Ti2S2Te (I41md)

Ti2S2Te was derived from Ga2S2Te (I41md) by replacing Ga by Ti.

How was it computed?
We optimised the atoms and lattice with plane-wave PBE in VASP, keeping the symmetry. For comparison we relaxed it with the machine-learned potential PET-OMat-S.

Computing times, on virtual CPUs of a shared server
Method | k-points | One run
PBE (VASP) | 6×6×6 | 2.4 min on 2 CPUs
PET-OMat-S | n/a | under 1 s on 1 CPU
One run is the wall time to compute the 10-atom cell from scratch, at fixed geometry with those k-points, plus any analysis of its bands, orbitals and charges, which differs between methods.

A machine-learned potential finds that this structure, once disturbed, distorts and gains at least 76 meV per atom. The density of states is a broadened average over interpolated bands, and can be 20% or more from the value at the Fermi level itself. The formation energy's elemental references include the S8 molecule.

What does the calculation predict?
Property | PBE | PET-OMat-S
Formation energy (eV/atom) | −0.906 | −0.906
Volume per atom (Å³) | 22.83 | 22.60
Density of states at E_F (states/eV per atom) | 0.84 | n/a

It has no band gap in PBE, and the states at the Fermi level are mainly Ti d.

What is known of its stability?
At 0 K, PET-OMat-S finds it unstable, with imaginary vibration at the zone centre (down to 67i cm⁻¹).

Where are the atoms?
The crystal is tetragonal (I41md). Its primitive cell in extended XYZ format, in Å:
10
Lattice="-3.2482 3.2482 5.4105 3.2482 -3.2482 5.4105 3.2482 3.2482 -5.4105" pbc="T T T"
S 3.248 1.679 -1.199
S 4.818 0 1.507
S 1.679 0 1.507
S 0 1.569 4.212
Ti 1.59 3.248 4.552
Ti 0 4.907 1.847
Ti -1.59 3.248 4.552
Ti 0 1.59 1.847
Te 3.248 0 5.106
Te 0 0 7.811